Relaxed structures: CuInO2

One point defect at a time was put into CuInO2: In-on-Cu antisite; Cu-on-In antisite. The perfect cell has 28 atoms. Its lattice was held, and the atoms relaxed.

A neutral In-on-Cu antisite in CuInO2 (R-3m), 28-atom cell, relaxed in r2SCAN (VASP):
28
Lattice="3.3117 3.824 5.7946 1.6558 -4.78 5.7946 4.9675 -0.956 -5.7946" pbc="T T T"
O 4.975 -0.905 -3.854
O 4.989 -2.873 -1.809
O 6.663 0.009 -1.848
O 3.3 0.055 -1.812
Cu 5.007 -2.781 0.013
Cu 6.544 -0.171 0.008
Cu 3.37 0.01 0.003
In 7.853 2.123 -0.018
O 4.99 -2.83 1.839
O 3.341 -0.001 1.822
O 6.604 -0.007 1.87
In 8.292 -0.924 2.848
In 3.328 1.933 2.768
In 3.334 -3.786 2.851
In 6.64 -3.797 2.922
In 1.672 -0.925 2.919
In 4.98 -0.937 2.933
In 6.634 1.935 3.004
O 3.324 -1.886 3.954
O 6.655 -1.899 3.963
O 4.943 0.993 3.951
Cu 6.727 -1.933 5.789
Cu 3.291 -1.832 5.772
Cu 4.915 1.049 5.78
O 3.294 -1.89 7.59
O 6.698 -1.905 7.615
O 4.98 1.03 7.605
O 5 -0.903 9.612

A neutral In-on-Cu antisite in CuInO2 (R-3m), 28-atom cell, relaxed in PBEsol (VASP):
28
Lattice="3.3104 3.8225 5.7689 1.6552 -4.7781 5.7689 4.9655 -0.9556 -5.7689" pbc="T T T"
O 4.971 -0.907 -3.869
O 4.988 -2.86 -1.795
O 6.653 0.01 -1.839
O 3.31 0.056 -1.804
Cu 4.996 -2.745 0.016
Cu 6.508 -0.195 0.006
Cu 3.405 -0.001 0
In 7.848 2.063 -0.021
O 4.982 -2.821 1.83
O 3.346 0 1.809
O 6.602 -0.008 1.856
In 3.326 1.936 2.749
In 8.29 -0.921 2.848
In 3.332 -3.783 2.851
In 6.637 -3.795 2.893
In 1.67 -0.921 2.895
In 4.978 -0.934 2.93
In 6.634 1.936 2.988
O 3.317 -1.878 3.942
O 4.94 1 3.939
O 6.656 -1.901 3.951
Cu 3.286 -1.807 5.748
Cu 6.721 -1.944 5.764
Cu 4.922 1.04 5.756
O 3.295 -1.878 7.553
O 6.697 -1.898 7.578
O 4.978 1.024 7.572
O 4.996 -0.908 9.595

A neutral Cu-on-In antisite in CuInO2 (R-3m), 28-atom cell, spin-polarized, relaxed in r2SCAN (VASP):
{"group": "R-3", "cell": {"a": 8.762, "c": 17.384}, "sites": [["Cu", "3a", 0, 0, 0], ["Cu", "3b", 0, 0, 0.5], ["Cu", "18f", 0.0448, 0.8187, 0.6656], ["In", "18f", 0.0517, 0.8085, 0.1661], ["O", "6c", 0, 0, 0.1055], ["O", "18f", 0.0446, 0.8178, 0.5605], ["O", "18f", 0.0498, 0.8121, 0.7718]]}

A neutral Cu-on-In antisite in CuInO2 (R-3m), 28-atom cell, spin-polarized, relaxed in PBEsol (VASP):
{"group": "R-3", "cell": {"a": 8.758, "c": 17.307}, "sites": [["Cu", "3a", 0, 0, 0], ["Cu", "3b", 0, 0, 0.5], ["Cu", "18f", 0.0447, 0.819, 0.6654], ["In", "18f", 0.0517, 0.8085, 0.1661], ["O", "6c", 0, 0, 0.1053], ["O", "18f", 0.0446, 0.8179, 0.5605], ["O", "18f", 0.0501, 0.8125, 0.7714]]}
